Relaxed structures: MgZn4S4Se

In MgZn4S4Se, one Mg atom in 5 was replaced by Li, Al or Ga. All runs used one cell of 50 atoms, in which the atoms and the lattice relaxed.

Li substituting for Mg in MgZn4S4Se (Imm2), 1 in 5, relaxed in r2SCAN:
50
Lattice="-3.8632 -7.746 0 7.723 -3.8714 0 1.9299 -5.8087 13.8109" pbc="T T T"
S 3.86 -9.681 1.226
S -0.002 -9.648 1.244
S 0 -5.843 1.244
S 3.858 -5.803 1.235
S 0.003 -1.941 1.235
Mg 3.904 -11.616 2.702
Li -0.001 -7.745 2.683
Mg 3.816 -7.746 2.702
Mg 0 -3.913 2.674
Mg 3.861 -3.831 2.674
S 1.937 -11.614 4.172
S -1.899 -7.745 4.169
S 1.896 -7.746 4.169
S 5.783 -7.748 4.172
S 1.93 -3.872 4.181
Zn 5.789 -9.714 5.452
Zn -1.931 -9.649 5.45
Zn 1.931 -9.649 5.452
Zn 1.928 -5.841 5.45
Zn 5.792 -5.808 5.469
Se 3.861 -13.556 6.97
Se 0 -9.686 6.968
Se 3.86 -9.681 6.973
Se -0.003 -5.804 6.968
Se 3.859 -5.806 6.97
Zn -0.002 -11.617 8.441
Zn 3.856 -11.617 8.439
Zn -0.001 -7.745 8.43
Zn 3.864 -7.745 8.439
Zn 7.722 -7.745 8.441
S -1.933 -11.618 9.758
S 1.928 -11.619 9.761
S 5.792 -11.618 9.754
S 1.929 -7.744 9.754
S 5.792 -7.743 9.761
Zn 1.929 -13.554 11.104
Zn 5.787 -13.552 11.095
Zn 1.93 -9.678 11.095
Zn 5.791 -9.684 11.095
Zn 1.933 -5.81 11.095
S -0.005 -13.555 12.4
S 3.863 -13.553 12.4
S -0.004 -9.681 12.397
S 3.86 -9.681 12.394
S 7.724 -9.681 12.397
Zn 7.722 -11.617 13.733
Zn 3.824 -15.489 13.754
Zn 0.033 -11.619 13.754
Zn 3.825 -11.615 13.751
Zn 3.896 -7.747 13.751

Li substituting for Mg in MgZn4S4Se (Imm2), 1 in 5, relaxed in PBEsol:
50
Lattice="-3.8402 -7.6999 0 7.6762 -3.8479 0 1.918 -5.7739 13.7502" pbc="T T T"
S -0.003 -9.575 1.23
S 3.836 -9.623 1.205
S -0.001 -5.823 1.23
S 3.833 -5.766 1.215
S 0.004 -1.932 1.215
Mg 3.886 -11.547 2.691
Li -0.002 -7.699 2.671
Mg 3.787 -7.699 2.691
Mg -0.002 -3.896 2.66
Mg 3.838 -3.803 2.66
S 1.927 -11.544 4.166
S -1.872 -7.699 4.156
S 1.868 -7.699 4.156
S 5.745 -7.702 4.166
S 1.918 -3.849 4.176
Zn 5.753 -9.655 5.435
Zn -1.92 -9.592 5.433
Zn 1.92 -9.591 5.435
Zn 1.917 -5.807 5.433
Zn 5.757 -5.773 5.451
Se 3.838 -13.474 6.944
Se 0 -9.629 6.942
Se 3.836 -9.623 6.946
Se -0.003 -5.769 6.942
Se 3.835 -5.772 6.944
Zn -0.002 -11.548 8.408
Zn 3.833 -11.548 8.406
Zn -0.002 -7.699 8.397
Zn 3.84 -7.698 8.406
Zn 7.675 -7.698 8.408
S -1.922 -11.549 9.717
S 1.916 -11.55 9.72
S 5.756 -11.548 9.712
S 1.917 -7.698 9.712
S 5.757 -7.696 9.72
Zn 5.752 -13.471 11.044
Zn 1.918 -9.62 11.043
Zn 5.755 -9.626 11.043
Zn 1.921 -5.775 11.044
Zn 1.916 -13.473 11.052
S -0.006 -13.474 12.342
S 3.839 -13.472 12.342
S -0.004 -9.624 12.339
S 3.836 -9.623 12.337
S 7.676 -9.622 12.339
Zn 3.8 -15.397 13.685
Zn 0.032 -11.549 13.685
Zn 3.801 -11.545 13.681
Zn 7.675 -11.547 13.665
Zn 3.872 -7.701 13.681

Li substituting for Mg in MgZn4S4Se (Imm2), 1 in 5, relaxed in HSE06:
50
Lattice="-3.8746 -7.7801 0 7.7448 -3.8878 0 1.9351 -5.834 13.9372" pbc="T T T"
S -0.003 -9.693 1.273
S 3.871 -9.723 1.255
S -0.001 -5.865 1.273
S 3.868 -5.83 1.264
S 0.003 -1.949 1.264
Mg 3.915 -11.666 2.721
Li -0.002 -7.779 2.7
Mg 3.826 -7.78 2.721
Mg -0.001 -3.929 2.691
Mg 3.872 -3.85 2.691
S 1.942 -11.665 4.196
S -1.909 -7.779 4.196
S 1.905 -7.779 4.196
S 5.799 -7.781 4.196
S 1.936 -3.889 4.204
Zn 5.804 -9.755 5.484
Zn -1.937 -9.693 5.482
Zn 1.937 -9.691 5.484
Zn 1.934 -5.866 5.482
Zn 5.808 -5.833 5.498
Se 3.87 -13.615 7.026
Se -0.001 -9.729 7.025
Se 3.871 -9.723 7.03
Se -0.003 -5.829 7.025
Se 3.871 -5.831 7.026
Zn -0.002 -11.668 8.518
Zn 3.867 -11.669 8.516
Zn -0.002 -7.779 8.508
Zn 3.875 -7.778 8.516
Zn 7.743 -7.779 8.518
S -1.939 -11.669 9.846
S 1.933 -11.669 9.849
S 5.807 -11.669 9.841
S 1.934 -7.777 9.841
S 5.808 -7.777 9.849
Zn 1.933 -13.613 11.213
Zn 5.803 -13.612 11.205
Zn 1.935 -9.72 11.205
Zn 5.806 -9.727 11.205
Zn 1.938 -5.835 11.205
S -0.006 -13.614 12.523
S 3.872 -13.613 12.523
S -0.004 -9.723 12.519
S 3.871 -9.723 12.516
S 7.745 -9.723 12.519
Zn 3.832 -15.558 13.893
Zn 0.034 -11.669 13.893
Zn 3.832 -11.665 13.889
Zn 7.743 -11.667 13.871
Zn 3.909 -7.781 13.889

Al substituting for Mg in MgZn4S4Se (Imm2), 1 in 5, relaxed in r2SCAN:
50
Lattice="-3.9008 -7.806 0 7.802 -3.9032 0 1.9506 -5.8546 13.6962" pbc="T T T"
S 3.901 -9.758 1.24
S 3.906 -5.816 1.238
S -0.005 -1.99 1.238
S 0.001 -9.64 1.311
S 0 -5.972 1.311
Mg 3.925 -11.729 2.654
Al 0 -7.806 2.678
Mg 3.877 -7.786 2.654
Mg -0.02 -3.926 2.707
Mg 3.921 -3.88 2.707
S -1.83 -7.805 4.044
S 1.83 -7.807 4.044
S 1.99 -11.717 4.119
S 5.812 -7.799 4.119
S 1.951 -3.903 4.118
Zn -1.924 -9.782 5.446
Zn 1.931 -9.789 5.438
Zn 5.871 -9.726 5.438
Zn 5.852 -5.855 5.447
Zn 1.924 -5.83 5.446
Se 3.915 -13.647 6.884
Se 0.005 -9.756 6.911
Se 3.901 -9.758 6.866
Se -0.005 -5.856 6.911
Se 3.887 -5.868 6.884
Zn -0.003 -11.724 8.365
Zn 3.905 -11.7 8.361
Zn 0 -7.806 8.385
Zn 3.898 -7.815 8.361
Zn 7.805 -7.791 8.365
S -1.95 -11.709 9.678
S 1.954 -11.707 9.672
S 5.85 -11.706 9.686
S 1.952 -7.81 9.686
S 5.848 -7.808 9.672
Zn 1.951 -13.661 10.97
Zn 5.866 -13.664 10.989
Zn 1.958 -9.762 10.994
Zn 5.844 -9.753 10.994
Zn 1.936 -5.852 10.989
S 0.001 -13.665 12.297
S 3.9 -13.656 12.297
S 0.013 -9.772 12.325
S 3.901 -9.758 12.342
S 7.789 -9.743 12.325
Zn 3.926 -15.587 13.604
Zn -0.025 -11.734 13.604
Zn 3.931 -11.728 13.611
Zn 7.802 -11.709 13.607
Zn 3.872 -7.787 13.611

Al substituting for Mg in MgZn4S4Se (Imm2), 1 in 5, relaxed in PBEsol:
50
Lattice="-3.8784 -7.759 0 7.7572 -3.8797 0 1.9394 -5.8194 13.6311" pbc="T T T"
S 3.879 -9.699 1.218
S 3.884 -5.779 1.215
S -0.006 -1.98 1.215
S 0.001 -9.585 1.284
S -0.001 -5.933 1.284
Mg 3.905 -11.66 2.639
Mg 3.853 -7.737 2.639
Al 0 -7.759 2.665
Mg -0.022 -3.903 2.695
Mg 3.901 -3.856 2.695
S -1.823 -7.759 4.045
S 1.823 -7.759 4.045
S 1.982 -11.647 4.115
S 5.776 -7.751 4.115
S 1.939 -3.88 4.112
Zn -1.912 -9.721 5.425
Zn 1.919 -9.726 5.417
Zn 5.839 -9.672 5.417
Zn 1.912 -5.798 5.425
Zn 5.818 -5.819 5.429
Se 3.879 -9.699 6.84
Se 3.893 -13.565 6.858
Se 0.006 -9.697 6.886
Se -0.005 -5.821 6.886
Se 3.864 -5.833 6.858
Zn -0.003 -11.654 8.33
Zn 3.882 -11.63 8.326
Zn 3.876 -7.768 8.326
Zn 7.761 -7.744 8.33
Zn 0 -7.759 8.351
S -1.939 -11.639 9.634
S 1.942 -11.636 9.626
S 5.816 -11.636 9.641
S 1.942 -7.762 9.641
S 5.815 -7.762 9.626
Zn 1.94 -13.578 10.916
Zn 5.833 -13.582 10.936
Zn 1.947 -9.702 10.94
Zn 5.811 -9.695 10.94
Zn 1.925 -5.816 10.936
S 0.002 -13.583 12.232
S 3.877 -13.574 12.232
S 0.013 -9.714 12.259
S 3.879 -9.699 12.275
S 7.744 -9.684 12.259
Zn 3.901 -15.494 13.533
Zn -0.022 -11.663 13.533
Zn 3.904 -11.658 13.54
Zn 7.757 -11.639 13.533
Zn 3.853 -7.74 13.54

Al substituting for Mg in MgZn4S4Se (Imm2), 1 in 5, relaxed in HSE06:
50
Lattice="-3.9251 -7.8466 0 7.8421 -3.9193 0 1.9585 -5.8829 13.8022" pbc="T T T"
S 3.918 -9.805 1.267
S -0.004 -9.684 1.339
S -0.003 -6.006 1.339
S 3.924 -5.843 1.265
S -0.006 -2.001 1.265
Mg 3.943 -11.786 2.675
Al -0.003 -7.845 2.701
Mg 3.892 -7.823 2.675
Mg -0.022 -3.947 2.732
Mg 3.941 -3.897 2.732
S 1.997 -11.774 4.135
S -1.84 -7.846 4.059
S 1.833 -7.844 4.059
S 5.839 -7.836 4.135
S 1.959 -3.922 4.135
Zn -1.938 -9.835 5.482
Zn 1.936 -9.84 5.473
Zn 5.9 -9.769 5.473
Zn 1.931 -5.855 5.482
Zn 5.88 -5.881 5.48
Se 3.93 -13.714 6.927
Se 3.918 -9.805 6.909
Se 3.906 -5.895 6.927
Se 0.002 -9.805 6.956
Se -0.008 -5.885 6.956
Zn -0.007 -11.783 8.425
Zn 3.921 -11.758 8.419
Zn 3.914 -7.851 8.419
Zn -0.003 -7.845 8.444
Zn 7.843 -7.827 8.425
S 1.96 -11.765 9.745
S 5.876 -7.845 9.745
S -1.966 -11.768 9.752
S 5.876 -11.761 9.759
S 1.959 -7.848 9.759
Zn 1.955 -13.728 11.057
Zn 5.892 -13.729 11.074
Zn 1.963 -9.81 11.081
Zn 5.872 -9.799 11.081
Zn 1.943 -5.881 11.074
S -0.005 -13.734 12.4
S 3.916 -13.722 12.4
S 0.009 -9.821 12.429
S 3.918 -9.805 12.444
S 7.827 -9.788 12.429
Zn 3.943 -15.662 13.719
Zn -0.032 -11.794 13.719
Zn 3.95 -11.784 13.727
Zn 7.839 -11.764 13.725
Zn 3.886 -7.825 13.727

Ga substituting for Mg in MgZn4S4Se (Imm2), 1 in 5, spin-polarized, relaxed in r2SCAN:
50
Lattice="-3.8887 -7.773 0 7.7773 -3.8865 0 1.9443 -5.8297 13.8047" pbc="T T T"
S -0.001 -9.743 1.194
S 3.889 -9.716 1.23
S 0.001 -5.803 1.194
S 3.888 -5.831 1.232
S 0.001 -1.942 1.232
Mg 3.883 -11.658 2.698
Ga 0 -7.773 2.705
Mg 3.895 -7.774 2.698
Mg 0.003 -3.885 2.702
Mg 3.886 -3.888 2.702
S 1.939 -11.659 4.17
S -1.98 -7.772 4.209
S 1.98 -7.774 4.209
S 5.838 -7.774 4.17
S 1.944 -3.886 4.171
Zn -1.952 -9.728 5.514
Zn 1.95 -9.73 5.513
Zn 5.827 -9.703 5.513
Zn 1.952 -5.818 5.514
Zn 5.833 -5.83 5.497
Se 3.881 -13.606 6.973
Se -0.001 -9.718 6.967
Se 3.889 -9.716 6.982
Se 0.001 -5.828 6.967
Se 3.896 -5.826 6.973
Zn 0.002 -11.658 8.437
Zn 3.89 -11.662 8.438
Zn 0 -7.773 8.429
Zn 3.888 -7.77 8.438
Zn 7.775 -7.774 8.437
S 5.835 -11.659 9.75
S 1.942 -7.773 9.75
S -1.944 -11.659 9.751
S 1.944 -11.661 9.755
S 5.833 -7.771 9.755
Zn 1.944 -13.603 11.075
Zn 5.832 -13.601 11.067
Zn 1.941 -9.717 11.069
Zn 5.836 -9.715 11.069
Zn 1.945 -5.832 11.067
S -0.002 -13.602 12.387
S 3.891 -13.603 12.387
S -0.005 -9.71 12.384
S 3.889 -9.716 12.376
S 7.782 -9.722 12.384
Zn 3.9 -15.55 13.696
Zn -0.011 -11.655 13.696
Zn 3.901 -11.656 13.696
Zn 7.777 -11.659 13.712
Zn 3.876 -7.776 13.696

Ga substituting for Mg in MgZn4S4Se (Imm2), 1 in 5, spin-polarized, relaxed in PBEsol:
50
Lattice="-3.8672 -7.7302 0 7.7344 -3.8651 0 1.9336 -5.7977 13.7369" pbc="T T T"
S 0 -9.659 1.194
S 3.867 -9.663 1.211
S 0 -5.801 1.194
S 3.867 -5.792 1.212
S 0 -1.938 1.212
Mg 3.868 -11.598 2.682
Ga 0 -7.73 2.691
Mg 3.866 -7.728 2.682
Mg -0.001 -3.87 2.69
Mg 3.868 -3.86 2.69
S 1.936 -11.595 4.161
S -1.936 -7.73 4.18
S 1.937 -7.731 4.18
S 5.798 -7.73 4.161
S 1.934 -3.865 4.162
Zn -1.937 -9.675 5.489
Zn 1.937 -9.677 5.487
Zn 5.798 -9.649 5.487
Zn 1.937 -5.786 5.489
Zn 5.801 -5.798 5.475
Se 3.862 -13.528 6.94
Se 0 -9.665 6.938
Se 3.867 -9.663 6.945
Se 0 -5.796 6.938
Se 3.872 -5.798 6.94
Zn 0.002 -11.597 8.4
Zn 3.868 -11.596 8.401
Zn 0 -7.73 8.395
Zn 3.866 -7.729 8.401
Zn 7.733 -7.729 8.4
S -1.934 -11.595 9.705
S 1.934 -11.596 9.707
S 5.803 -11.594 9.704
S 1.931 -7.731 9.704
S 5.801 -7.729 9.707
Zn 1.934 -13.528 11.016
Zn 5.802 -13.527 11.012
Zn 1.932 -9.664 11.015
Zn 5.803 -9.662 11.015
Zn 1.932 -5.799 11.012
S -0.002 -13.528 12.322
S 3.869 -13.528 12.322
S -0.002 -9.659 12.323
S 3.867 -9.663 12.318
S 7.736 -9.667 12.323
Zn 3.879 -15.461 13.623
Zn -0.011 -11.594 13.623
Zn 3.88 -11.595 13.624
Zn 7.734 -11.595 13.637
Zn 3.855 -7.731 13.624
